Relaxed structures: BP

Films of BP with (11-20) faces were cut to different thicknesses. Each has the bulk's composition, and bare surfaces. The in-plane lattice was held at the bulk's, and all atoms relaxed.

The (11-20) surface of BP (P63mc), 4.7 Å film, relaxed in LDA (GPAW):
12
Lattice="5.2411 0 0 0 5.4719 0 0 0 16.1583" pbc="T T F"
P 0.713 0.961 6.388
P 3.334 4.511 6.388
B 2.508 0.69 6.79
B 5.128 4.782 6.79
B 0.036 1.795 8.079
P 3.35 1.845 8.079
P 0.729 3.627 8.079
B 2.656 3.677 8.079
B 2.508 0.69 9.368
B 5.128 4.782 9.368
P 0.713 0.961 9.771
P 3.334 4.511 9.771

The (11-20) surface of BP (P63mc), 6.3 Å film, relaxed in LDA (GPAW):
16
Lattice="5.2411 0 0 0 5.4719 0 0 0 17.7375" pbc="T T F"
P 0.714 0.935 6.454
P 3.334 4.537 6.454
B 2.512 0.717 6.802
B 5.132 4.755 6.802
B 0.008 1.829 8.058
P 3.318 1.843 8.075
P 0.697 3.629 8.075
B 2.629 3.643 8.058
P 0.697 0.893 9.663
B 2.629 0.907 9.68
B 0.008 4.565 9.68
P 3.318 4.579 9.663
B 5.132 2.019 10.935
B 2.512 3.453 10.935
P 3.334 1.801 11.283
P 0.714 3.671 11.283

The (11-20) surface of BP (P63mc), 7.9 Å film, relaxed in LDA (GPAW):
20
Lattice="5.2411 0 0 0 5.4719 0 0 0 19.3166" pbc="T T F"
P 0.708 0.941 6.437
P 3.329 4.531 6.437
B 2.501 0.707 6.798
B 5.122 4.765 6.798
B 0.012 1.819 8.059
P 3.315 1.846 8.065
P 0.695 3.626 8.065
B 2.633 3.653 8.059
P 0.675 0.919 9.658
B 2.629 0.909 9.658
B 0.008 4.563 9.658
P 3.296 4.553 9.658
B 0.012 1.819 11.258
P 3.315 1.846 11.251
P 0.695 3.626 11.251
B 2.633 3.653 11.258
B 2.501 0.707 12.519
B 5.122 4.765 12.519
P 0.708 0.941 12.88
P 3.329 4.531 12.88

The (11-20) surface of BP (P63mc), 9.5 Å film, relaxed in LDA (GPAW):
24
Lattice="5.2411 0 0 0 5.4719 0 0 0 20.8958" pbc="T T F"
P 0.706 0.939 6.454
P 3.326 4.533 6.454
B 2.501 0.712 6.802
B 5.122 4.76 6.802
B 0.005 1.827 8.064
P 3.311 1.846 8.067
P 0.691 3.626 8.067
B 2.626 3.645 8.064
P 0.674 0.912 9.652
B 2.63 0.912 9.661
B 0.009 4.56 9.661
P 3.295 4.56 9.652
B 0.009 1.824 11.235
P 3.295 1.824 11.244
P 0.674 3.648 11.244
B 2.63 3.648 11.235
P 0.691 0.89 12.829
B 2.626 0.909 12.832
B 0.005 4.563 12.832
P 3.311 4.582 12.829
B 5.122 2.024 14.094
B 2.501 3.448 14.094
P 3.326 1.797 14.442
P 0.706 3.675 14.442
